Tetragonal Mn6FeNi7 from first principles

The starting structure is that of NiMn (P4/mmm), with 1/7 of the Mn replaced by Fe in one ordered arrangement.

Method
We optimised the atoms and lattice with plane-wave PBE in VASP, keeping the symmetry. For comparison we relaxed it with the machine-learned potential SevenNet-0.

Computing times, on virtual CPUs of a shared server
Method | k-points | One run
PBE (VASP) | 10×10×2 | 3.3 min on 16 CPUs
SevenNet-0 | n/a | under 1 s on 1 CPU
One run is the wall time to compute the 14-atom cell from scratch, at fixed geometry with those k-points, plus any analysis of its bands, orbitals and charges, which differs between methods.

The density of states is a broadened average over interpolated bands, and can be 20% or more from the value at the Fermi level itself. The formation energy's elemental references include antiferromagnetic fcc Mn. The spins were started parallel, and another order may lie lower.

Structure
The crystal is tetragonal, P4/mmm (No. 123), with a = 2.930 Å, c = 20.093 Å. Its sites are Mn 2g (0, 0, 0.1396), 2g (0, 0, 0.2836), 2g (0, 0, 0.4278); Fe 1a (0, 0, 0); Ni 2h (1/2, 1/2, 0.0674), 2h (1/2, 1/2, 0.2117), 2h (1/2, 1/2, 0.3557), 1d (1/2, 1/2, 1/2).

Properties
Property | PBE | SevenNet-0
Formation energy (eV/atom) | −0.027 | −0.028
Spin moment per atom (μB) | 2.14 | n/a
Volume per atom (Å³) | 12.32 | 12.23
Bulk modulus (GPa) | n/a | 137
Density of states within 0.4 eV of E_F (states/eV per atom) | 0.85 | n/a

It has no band gap in PBE, and the states at the Fermi level are mainly Ni d and Mn d.

Stability
At 0 K, SevenNet-0 finds it unstable, with imaginary vibration in a supercell of 56 atoms (down to 74i cm⁻¹).